Crystal record: P4O3S3 (C2)

P4O3S3 was derived from Sb4O3S3 (C2; itself made from Au2O3 by substitution) by replacing Sb by P.

Structure relaxed by PBE+D3(BJ) in our DFT code. Also run on that structure: the hybrid HSE06@PBE (GPAW). Relaxed separately: the machine-learned potential MACE-MPA-0+D3(BJ).

Computing times, on virtual CPUs of a shared Intel Xeon (Granite Rapids) server
Method | k-points | One run
PBE+D3(BJ) (our DFT code) | 9×9×3 | 2.2 min on 1 CPU
r2SCAN+D3(BJ)-ATM (our DFT code) | 9×9×3 | 1.7 min on 1 CPU
HSE06@PBE (GPAW) | 5×5×2 | not given
MACE-MPA-0+D3(BJ) | n/a | under 1 s on 1 CPU
One run is the wall time to compute the 10-atom cell from scratch, at fixed geometry with those k-points, plus any analysis of its bands, orbitals and charges, which differs between methods.

The cell's proportions changed by 32% as it relaxed. The HSE06@PBE k-mesh misses a band edge, which was reached by a step of 0.21 eV along the PBE+D3(BJ) bands. The formation energy's elemental references include orthorhombic P and the S8 molecule.

The crystal is monoclinic (C2). Its primitive cell in fractional coordinates:
a, b, c = 5.194, 5.194, 10.039 Å; α, β, γ = 116.51°, 116.51°, 51.58°
O 0.189 0.811 0.5
O 0.6167 0.0317 0.0677
O 0.9683 0.3833 0.9323
S 0.3368 0.6632 0
S 0.2517 0.1606 0.361
S 0.8394 0.7483 0.639
P 0.3541 0.1906 0.9119
P 0.8094 0.6459 0.0881
P 0.4786 0.7083 0.421
P 0.2917 0.5214 0.579

Property | PBE+D3(BJ) | HSE06@PBE | MACE-MPA-0+D3(BJ)
Band gap (eV) | 2.04 | 2.98 | n/a
Formation energy (eV/atom) | −0.771 | n/a | −0.860
Volume per atom (Å³) | 18.43 | n/a | 19.02
Bulk modulus (GPa) | 21 | n/a | 21

In PBE+D3(BJ) the gap is indirect; the valence edge is mainly S p and P p; the conduction edge is mainly P p and S p.

At 0 K, PBE+D3(BJ) finds no imaginary vibration at the zone centre, though MACE-MPA-0+D3(BJ) finds it unstable, with imaginary vibration in a supercell of 40 atoms (down to 49i cm⁻¹).